Relaxed structures: Co5Ag3

In Co5Ag3, one Ag atom in 12 (next to 6 Ag and 6 Co) was replaced by Mg, Cd or Au. All runs used one cell of 32 atoms, in which the atoms and the lattice relaxed.

Co5Ag3 (P1), spin-polarized, relaxed in PBEsol:
32
Lattice="5.2569 0.0041 -4.5976 5.2543 -0.0032 4.5946 -1.314 -8.5301 -2.2908" pbc="T T T"
Co 3.944 -8.524 -5.293
Co 2.628 -6.297 -4.594
Co 5.256 -6.297 -4.595
Ag 5.256 -2.217 -4.532
Co 3.942 -4.372 -3.916
Co 6.57 -4.372 -3.916
Co 3.941 -2.232 -2.298
Co 6.569 -2.232 -2.298
Ag 1.314 -6.308 -2.233
Ag 3.942 -6.308 -2.233
Ag 6.569 -6.308 -2.234
Co 0 -4.155 -1.616
Co 2.628 -4.155 -1.617
Co 5.255 -4.155 -1.618
Co 7.883 -4.154 -1.618
Ag 1.315 0 -0.776
Ag 3.943 0 -0.777
Ag 6.571 0 -0.778
Ag 9.198 0 -0.778
Co 1.315 -8.528 -0.696
Co 3.943 -8.528 -0.697
Co 6.571 -8.528 -0.698
Co 2.627 -6.301 0.002
Co 5.255 -6.3 0.001
Ag 2.627 -2.221 0.065
Ag 5.255 -2.22 0.064
Ag 7.883 -2.22 0.063
Co 3.941 -4.376 0.681
Co 6.569 -4.375 0.68
Co 3.94 -2.236 2.299
Co 6.568 -2.235 2.298
Ag 3.94 -6.312 2.363

Mg substituting for Ag (next to 6 Ag and 6 Co) in Co5Ag3 (P1), 1 in 12, spin-polarized, relaxed in PBEsol:
32
Lattice="5.2423 0.0064 -4.6011 5.2415 -0.0032 4.6003 -1.3128 -8.518 -2.2914" pbc="T T T"
Co 3.917 -8.51 -5.259
Co 2.621 -6.326 -4.599
Co 5.258 -6.306 -4.599
Ag 5.235 -2.202 -4.534
Co 3.93 -4.377 -3.945
Co 6.552 -4.373 -3.912
Co 3.93 -2.19 -2.304
Co 6.568 -2.205 -2.304
Ag 1.306 -6.294 -2.24
Ag 3.933 -6.294 -2.242
Ag 6.557 -6.307 -2.228
Co 2.621 -4.132 -1.654
Co 5.235 -4.128 -1.653
Co 0.005 -4.138 -1.618
Co 7.86 -4.14 -1.621
Ag 1.282 0 -0.759
Ag 6.581 0.001 -0.759
Co 1.34 -8.517 -0.68
Co 3.896 -8.517 -0.681
Co 6.563 -8.515 -0.659
Ag 3.931 -0.001 -0.747
Mg 9.174 0.004 -0.745
Co 2.62 -6.299 -0.01
Co 5.222 -6.309 0.002
Ag 2.617 -2.226 0.054
Ag 5.244 -2.224 0.056
Ag 7.868 -2.207 0.065
Co 3.933 -4.376 0.689
Co 6.55 -4.386 0.654
Co 3.93 -2.217 2.286
Co 6.534 -2.211 2.297
Ag 3.924 -6.311 2.371

Cd substituting for Ag (next to 6 Ag and 6 Co) in Co5Ag3 (P1), 1 in 12, spin-polarized, relaxed in PBEsol:
32
Lattice="5.26 0.0081 -4.6043 5.2608 -0.0032 4.6052 -1.3192 -8.5411 -2.292" pbc="T T T"
Co 3.938 -8.527 -5.289
Co 2.629 -6.308 -4.597
Co 5.268 -6.298 -4.601
Ag 5.259 -2.217 -4.532
Co 3.943 -4.376 -3.916
Co 6.569 -4.365 -3.893
Co 3.943 -2.229 -2.297
Co 6.583 -2.235 -2.301
Ag 1.314 -6.316 -2.241
Ag 3.942 -6.314 -2.239
Ag 6.57 -6.311 -2.228
Co 0.012 -4.167 -1.596
Co 2.628 -4.16 -1.624
Co 5.252 -4.155 -1.619
Co 7.879 -4.164 -1.595
Ag 1.32 0 -0.779
Ag 3.945 -0.001 -0.771
Ag 6.57 0.002 -0.78
Cd 9.206 0.005 -0.802
Co 1.282 -8.54 -0.713
Co 3.972 -8.536 -0.713
Co 6.573 -8.535 -0.684
Co 2.628 -6.264 -0.01
Co 5.25 -6.304 0.004
Ag 2.629 -2.228 0.059
Ag 5.26 -2.222 0.061
Ag 7.887 -2.224 0.074
Co 3.952 -4.369 0.704
Co 6.569 -4.381 0.687
Co 3.943 -2.28 2.29
Co 6.563 -2.24 2.304
Ag 3.945 -6.312 2.375

Au substituting for Ag (next to 6 Ag and 6 Co) in Co5Ag3 (P1), 1 in 12, spin-polarized, relaxed in PBEsol:
32
Lattice="5.2662 0.0062 -4.5912 5.2635 -0.0038 4.5881 -1.3175 -8.5428 -2.2852" pbc="T T T"
Co 3.931 -8.535 -5.309
Co 2.632 -6.288 -4.58
Co 5.256 -6.288 -4.585
Ag 5.269 -2.226 -4.524
Co 3.948 -4.372 -3.893
Co 6.586 -4.374 -3.913
Co 6.57 -2.251 -2.292
Co 3.947 -2.25 -2.287
Ag 1.317 -6.318 -2.222
Ag 3.946 -6.319 -2.222
Ag 6.576 -6.308 -2.229
Co -0.006 -4.163 -1.617
Co 2.632 -4.165 -1.6
Co 5.264 -4.167 -1.6
Co 7.902 -4.159 -1.619
Ag 1.333 0 -0.789
Ag 3.949 0.001 -0.786
Ag 6.566 0.001 -0.791
Au 9.214 0 -0.802
Co 1.307 -8.538 -0.698
Co 3.956 -8.539 -0.699
Co 6.596 -8.537 -0.72
Co 2.632 -6.322 0.017
Co 5.274 -6.296 0.005
Ag 2.633 -2.219 0.073
Ag 5.262 -2.221 0.071
Ag 7.892 -2.229 0.065
Co 3.943 -4.382 0.678
Co 6.581 -4.374 0.695
Co 6.589 -2.254 2.298
Co 3.947 -2.231 2.309
Ag 3.951 -6.317 2.362
